Mg2La3In (P4/mmm)

The starting structure is a calculated one from the Alexandria database (agm003439348).

Structure relaxed by r2SCAN in our DFT code. Also run on that structure: the hybrid HSE06 (our DFT code). Relaxed separately: PBEsol (our DFT code) and the machine-learned potential MACE-MPA-0.

Computing times, on virtual CPUs of a shared AMD EPYC server
Method | k-points | One run
r2SCAN (our DFT code) | 10×10×4 | 65 s on 1 CPU
r2SCAN (VASP) | 10×10×4 | not given
PBEsol (our DFT code) | 10×10×4 | 39 s on 1 CPU
MS1 (VASP) | 10×10×4 | not given
r2SCAN+rVV10 (our DFT code) | 10×10×4 | 45 s on 1 CPU
HSE06 (our DFT code) | 10×10×4 | 49 s on 8 CPUs
HISS (our DFT code) | 10×10×4 | 51 s on 8 CPUs
MACE-MPA-0 | n/a | under 1 s on 1 CPU
One run is the wall time to compute the 6-atom cell from scratch, at fixed geometry with those k-points, plus any analysis of its bands, orbitals and charges, which differs between methods.

HSE06 tends to make a metal's bands too wide and its moments too large, so a GGA is often nearer to measurement. The density of states is a broadened average over interpolated bands, and can be 20% or more from the value at the Fermi level itself.

The crystal is tetragonal (P4/mmm). Its primitive cell in extended XYZ format, in Å:
6
Lattice="3.9686 0 0 0 3.9686 0 0 0 11.9752" pbc="T T T"
Mg 1.984 1.984 1.963
Mg 1.984 1.984 10.012
In 1.984 1.984 5.988
La 0 0 0
La 0 0 4.03
La 0 0 7.945

At 0 K, PBEsol finds no imaginary vibration at the zone centre.

Property | Method and value
Formation energy (eV/atom) | r2SCAN gives −0.292, PBEsol gives −0.231, MACE-MPA-0 gives −0.253
Volume per atom (Å³) | r2SCAN gives 31.43, PBEsol gives 29.75, MACE-MPA-0 gives 31.01
Bulk modulus (GPa) | PBEsol gives 40, MACE-MPA-0 gives 41
Density of states at E_F (states/eV per atom) | r2SCAN gives 1.13, HSE06 gives 0.96, PBEsol gives 1.14
Shear modulus (GPa) | PBEsol gives 20, MACE-MPA-0 gives 20
Highest phonon at Γ (cm⁻¹) | PBEsol gives 199, MACE-MPA-0 gives 195

It has no band gap in r2SCAN, and the states at the Fermi level are mainly La d. It has none in HSE06 or HISS either.